Relaxed structures: Pb3SnSeTe3

One point defect at a time was put into Pb3SnSeTe3: Te-on-Sn antisite; Te interstitial. The perfect cell has 32 atoms. Its lattice was held, and the atoms relaxed.

Pb3SnSeTe3 (Pmm2), relaxed in r2SCAN (our DFT code):
{"group": "Pmm2", "cell": {"a": 4.514, "b": 6.431, "c": 9.211}, "sites": [["Pb", "1b", 0, 0.5, 0.4665], ["Pb", "1c", 0.5, 0, 0.2489], ["Pb", "1c", 0.5, 0, 0.7499], ["Se", "1d", 0.5, 0.5, 0.2581], ["Sn", "1b", 0, 0.5, 0.9937], ["Te", "1a", 0, 0, 0.0076], ["Te", "1a", 0, 0, 0.5072], ["Te", "1d", 0.5, 0.5, 0.768]]}

Pb3SnSeTe3 (Pmm2), relaxed in PBEsol (our DFT code):
{"group": "Pmm2", "cell": {"a": 4.462, "b": 6.339, "c": 8.966}, "sites": [["Pb", "1b", 0, 0.5, 0.4783], ["Pb", "1c", 0.5, 0, 0.2506], ["Pb", "1c", 0.5, 0, 0.752], ["Se", "1d", 0.5, 0.5, 0.2476], ["Sn", "1b", 0, 0.5, 0.0056], ["Te", "1a", 0, 0, 0.0036], ["Te", "1a", 0, 0, 0.5032], ["Te", "1d", 0.5, 0.5, 0.7591]]}

Pb3SnSeTe3 (Pmm2), relaxed in LDA (CP2K):
{"group": "Pmm2", "cell": {"a": 4.401, "b": 6.261, "c": 8.88}, "sites": [["Pb", "1b", 0, 0.5, 0.4732], ["Pb", "1c", 0.5, 0, 0.2505], ["Pb", "1c", 0.5, 0, 0.7509], ["Se", "1d", 0.5, 0.5, 0.2518], ["Sn", "1b", 0, 0.5, 0.0012], ["Te", "1a", 0, 0, 0.0063], ["Te", "1a", 0, 0, 0.5058], ["Te", "1d", 0.5, 0.5, 0.7604]]}

A neutral Te-on-Sn antisite in Pb3SnSeTe3 (Pmm2), 32-atom cell, relaxed in r2SCAN (our DFT code):
{"group": "Fmm2", "cell": {"a": 12.862, "b": 18.055, "c": 18.423}, "sites": [["Pb", "4a", 0, 0, 0.4986], ["Pb", "4a", 0, 0, 0.9965], ["Pb", "8c", 0, 0.2499, 0.0007], ["Pb", "16e", 0.2445, 0.1255, 0.6252], ["Pb", "16e", 0.2479, 0.1256, 0.3746], ["Se", "8c", 0, 0.1222, 0.1359], ["Se", "8c", 0, 0.1409, 0.6251], ["Sn", "4a", 0, 0, 0.2364], ["Sn", "8c", 0, 0.2447, 0.2321], ["Te", "4a", 0, 0, 0.748], ["Te", "8b", 0.25, 0.25, 0.0035], ["Te", "8b", 0.25, 0.25, 0.2523], ["Te", "8c", 0, 0.1197, 0.8725], ["Te", "8c", 0, 0.1249, 0.382], ["Te", "8d", 0.2392, 0, 0.2525], ["Te", "8d", 0.2499, 0, 0.0042]]}

A neutral Te-on-Sn antisite in Pb3SnSeTe3 (Pmm2), 32-atom cell, relaxed in PBEsol (our DFT code):
{"group": "Fmm2", "cell": {"a": 12.678, "b": 17.847, "c": 17.931}, "sites": [["Pb", "4a", 0, 0, 0.0044], ["Pb", "4a", 0, 0, 0.5037], ["Pb", "8c", 0, 0.2485, 0.0065], ["Pb", "16e", 0.2481, 0.1257, 0.6251], ["Pb", "16e", 0.2488, 0.1252, 0.3751], ["Se", "8c", 0, 0.1248, 0.1312], ["Se", "8c", 0, 0.1307, 0.6259], ["Sn", "4a", 0, 0, 0.2444], ["Sn", "8c", 0, 0.2472, 0.239], ["Te", "4a", 0, 0, 0.745], ["Te", "8b", 0.25, 0.25, 0.0003], ["Te", "8b", 0.25, 0.25, 0.2505], ["Te", "8c", 0, 0.1224, 0.8719], ["Te", "8c", 0, 0.125, 0.3747], ["Te", "8d", 0.2431, 0, 0.2498], ["Te", "8d", 0.2499, 0, 0.0011]]}

A neutral Te-on-Sn antisite in Pb3SnSeTe3 (Pmm2), 32-atom cell, relaxed in LDA (CP2K):
{"group": "Fmm2", "cell": {"a": 12.523, "b": 17.603, "c": 17.759}, "sites": [["Pb", "4a", 0, 0, 0.0002], ["Pb", "4a", 0, 0, 0.5004], ["Pb", "8c", 0, 0.2497, 0.0038], ["Pb", "16e", 0.2485, 0.1257, 0.6248], ["Pb", "16e", 0.2487, 0.1251, 0.3751], ["Se", "8c", 0, 0.1238, 0.1323], ["Se", "8c", 0, 0.1334, 0.6257], ["Sn", "4a", 0, 0, 0.2405], ["Sn", "8c", 0, 0.2472, 0.2362], ["Te", "4a", 0, 0, 0.7428], ["Te", "8b", 0.25, 0.25, 0.0019], ["Te", "8b", 0.25, 0.25, 0.2521], ["Te", "8c", 0, 0.1227, 0.8737], ["Te", "8c", 0, 0.1251, 0.3782], ["Te", "8d", 0.242, 0, 0.2513], ["Te", "8d", 0.2498, 0, 0.003]]}

A neutral Te interstitial in Pb3SnSeTe3 (Pmm2), 32-atom cell, relaxed in r2SCAN (our DFT code):
33
Lattice="-9.0274 6.4311 0 9.0274 6.4311 0 0 -6.4311 -9.2114" pbc="T T T"
Se 2.188 -3.58 -8.2
Te -2.376 -3.151 -7.242
Pb -6.839 0.082 -7.187
Pb -2.328 0.1 -7.183
Pb 6.704 0.1 -7.183
Te -2.275 3.28 -7.242
Te 2.188 3.294 -7.073
Pb 2.188 0.127 -7.012
Te -6.839 3.643 -5.799
Pb -0.03 3.359 -4.876
Pb 4.407 3.359 -4.876
Te -4.573 0.148 -4.802
Te -0.173 0.16 -4.752
Te 4.55 0.16 -4.752
Te -0.077 6.58 -4.802
Pb -4.041 3.323 -4.715
Pb 8.418 3.323 -4.715
Pb 2.188 0.096 -2.575
Pb 2.188 6.725 -2.558
Te 2.188 3.285 -2.535
Pb -2.372 0.262 -2.45
Pb -2.279 6.693 -2.45
Se -2.395 3.228 -2.279
Se -6.839 3.298 -2.341
Se -2.255 9.659 -2.279
Sn -4.66 3.336 -0.449
Sn -0.237 3.366 -0.404
Sn 4.614 3.366 -0.404
Sn 0.009 9.768 -0.449
Te -0.068 -0.069 -0.249
Te -4.583 6.363 -0.249
Te -0.018 6.394 -0.158
Te 4.395 6.394 -0.158

A neutral Te interstitial in Pb3SnSeTe3 (Pmm2), 32-atom cell, relaxed in PBEsol (our DFT code):
33
Lattice="-8.9236 6.3391 0 8.9236 6.3391 0 0 -6.3391 -8.9655" pbc="T T T"
Se 2.163 -3.327 -7.743
Te -2.402 -3.065 -7.169
Te -2.195 3.275 -7.169
Pb -6.76 0.13 -6.963
Pb -2.31 0.122 -7.047
Pb 6.637 0.122 -7.047
Te 2.163 3.157 -6.969
Pb 2.163 -0.117 -6.784
Te -6.76 3.378 -5.139
Te -4.473 0.141 -4.722
Te -0.207 0.151 -4.692
Te 4.533 0.151 -4.692
Pb -0.071 3.307 -4.719
Pb 4.397 3.307 -4.719
Te -0.124 6.48 -4.722
Pb -3.847 3.301 -4.617
Pb 8.173 3.301 -4.617
Pb 2.163 0.024 -2.573
Te 2.163 3.255 -2.496
Pb 2.163 6.581 -2.535
Pb -2.346 0.144 -2.371
Pb -2.251 6.483 -2.371
Se -6.76 3.267 -2.255
Se -2.241 3.252 -2.251
Se 6.567 3.252 -2.251
Sn -4.596 3.279 -0.376
Sn -0.138 3.294 -0.368
Sn 4.465 3.294 -0.368
Sn -0.001 9.619 -0.376
Te -0.018 0.035 -0.277
Te -4.579 6.374 -0.277
Te 0.018 6.39 -0.203
Te 4.308 6.39 -0.203

A neutral Te interstitial in Pb3SnSeTe3 (Pmm2), 32-atom cell, relaxed in LDA (CP2K):
33
Lattice="-8.8015 6.2614 0 8.8015 6.2614 0 0 -6.2614 -8.8797" pbc="T T T"
Se 2.134 -3.482 -7.797
Te -2.362 -3.045 -7.04
Te -2.172 3.216 -7.04
Pb -6.668 0.054 -6.923
Pb -2.274 0.118 -6.943
Pb 6.541 0.118 -6.943
Te 2.134 3.135 -6.864
Pb 2.134 0.02 -6.704
Te -6.668 3.477 -5.327
Te -4.452 0.151 -4.661
Pb -0.069 3.277 -4.67
Pb 4.337 3.277 -4.67
Te -0.082 6.413 -4.661
Te -0.194 0.159 -4.608
Te 4.461 0.159 -4.608
Pb -3.858 3.251 -4.56
Pb 8.126 3.251 -4.56
Pb 2.134 0.069 -2.51
Te 2.134 3.211 -2.461
Pb 2.134 6.53 -2.485
Pb -2.326 0.206 -2.357
Pb -2.208 6.467 -2.357
Se -6.668 3.221 -2.289
Se -2.246 3.166 -2.236
Se 6.514 3.166 -2.236
Sn -4.54 3.241 -0.407
Sn -0.179 3.265 -0.367
Sn 4.446 3.265 -0.367
Sn 0.006 9.503 -0.407
Te -0.054 -0.009 -0.265
Te -4.481 6.252 -0.265
Te 0.003 6.277 -0.168
Te 4.265 6.277 -0.168
